Relaxed structures: Ca2Sn2AsP

Films of Ca2Sn2AsP with (110) faces were cut to different thicknesses. Each has the bulk's composition, and bare surfaces. The in-plane lattice was held at the bulk's, and all atoms relaxed.

The (110) surface of Ca2Sn2AsP (P4mm), 5.9 Å film, relaxed in r2SCAN:
12
Lattice="8.9117 0 0 0 5.9656 0 0 0 15.9502" pbc="T T F"
As 5.965 2.983 6.362
P 0.038 0 6.468
Sn 2.502 0 6.488
Sn 3.422 2.983 6.518
Ca 6.083 0 6.601
Ca 8.904 2.983 6.612
Ca 8.904 0 9.338
Ca 6.083 2.983 9.349
Sn 3.422 0 9.432
P 0.038 2.983 9.482
Sn 2.502 2.983 9.462
As 5.965 0 9.588

The (110) surface of Ca2Sn2AsP (P4mm), 5.9 Å film, relaxed in PBEsol:
12
Lattice="8.8226 0 0 0 5.903 0 0 0 15.9502" pbc="T T F"
As 5.93 2.952 6.365
P 0.011 0 6.482
Sn 2.475 0 6.491
Sn 3.39 2.952 6.54
Ca 6.006 0 6.622
Ca 0.009 2.952 6.629
Ca 0.009 0 9.321
Ca 6.006 2.952 9.329
Sn 3.39 0 9.41
P 0.011 2.952 9.468
Sn 2.475 2.952 9.459
As 5.93 0 9.585

The (110) surface of Ca2Sn2AsP (P4mm), 8.9 Å film, relaxed in r2SCAN:
18
Lattice="8.9117 0 0 0 5.9656 0 0 0 18.9003" pbc="T T F"
As 5.963 2.983 6.335
P 0.039 0 6.466
Ca 6.113 0 6.543
Sn 3.437 2.983 6.548
Sn 2.486 0 6.557
Ca 8.876 2.983 6.621
Ca 0.019 0 9.45
Sn 3.369 0 9.45
As 5.939 0 9.45
P 0.073 2.983 9.45
Sn 2.57 2.983 9.45
Ca 6.029 2.983 9.45
Sn 2.486 0 12.344
Ca 8.876 2.983 12.279
P 0.039 0 12.434
Ca 6.113 0 12.358
Sn 3.437 2.983 12.353
As 5.963 2.983 12.565

The (110) surface of Ca2Sn2AsP (P4mm), 8.9 Å film, relaxed in PBEsol:
18
Lattice="8.8226 0 0 0 5.903 0 0 0 18.9003" pbc="T T F"
As 5.926 2.952 6.366
P 0.014 0 6.501
Sn 2.463 0 6.574
Ca 6.035 0 6.57
Sn 3.4 2.952 6.564
Ca 8.803 2.952 6.652
Ca 0.043 0 9.45
Sn 3.347 0 9.45
As 5.912 0 9.45
P 0.041 2.952 9.45
Sn 2.534 2.952 9.45
Ca 5.949 2.952 9.45
Ca 8.803 2.952 12.248
Sn 2.463 0 12.326
Ca 6.035 0 12.33
Sn 3.4 2.952 12.336
P 0.014 0 12.4
As 5.926 2.952 12.535

The (110) surface of Ca2Sn2AsP (P4mm), 11.8 Å film, relaxed in r2SCAN:
24
Lattice="8.9117 0 0 0 5.9656 0 0 0 21.8505" pbc="T T F"
As 5.967 2.983 6.302
Sn 3.417 2.983 6.39
P 0.043 0 6.492
Sn 2.485 0 6.541
Ca 6.099 0 6.527
Ca 8.887 2.983 6.613
Sn 2.559 2.983 9.332
As 5.941 0 9.45
Ca 6.051 2.983 9.378
Ca 0.001 0 9.471
P 0.073 2.983 9.457
Sn 3.389 0 9.551
Sn 3.389 2.983 12.3
P 0.073 0 12.393
Ca 0.001 2.983 12.38
As 5.941 2.983 12.401
Sn 2.559 0 12.519
Ca 6.051 0 12.473
Ca 8.887 0 15.237
Sn 2.485 2.983 15.31
Ca 6.099 2.983 15.324
P 0.043 2.983 15.359
Sn 3.417 0 15.46
As 5.967 0 15.548

The (110) surface of Ca2Sn2AsP (P4mm), 11.8 Å film, relaxed in PBEsol:
24
Lattice="8.8226 0 0 0 5.903 0 0 0 21.8505" pbc="T T F"
Sn 3.383 2.952 6.432
As 5.93 2.952 6.352
P 0.013 0 6.544
Sn 2.462 0 6.556
Ca 6.02 0 6.568
Ca 8.816 2.952 6.663
Sn 2.527 2.952 9.361
Ca 5.974 2.952 9.394
Ca 0.024 0 9.477
Sn 3.359 0 9.523
As 5.91 0 9.468
P 0.046 2.952 9.481
Sn 3.359 2.952 12.327
P 0.046 0 12.369
Ca 0.024 2.952 12.374
As 5.91 2.952 12.383
Sn 2.527 0 12.49
Ca 5.974 0 12.456
Ca 8.816 0 15.187
P 0.013 2.952 15.307
Sn 2.462 2.952 15.294
Ca 6.02 2.952 15.283
Sn 3.383 0 15.418
As 5.93 0 15.498
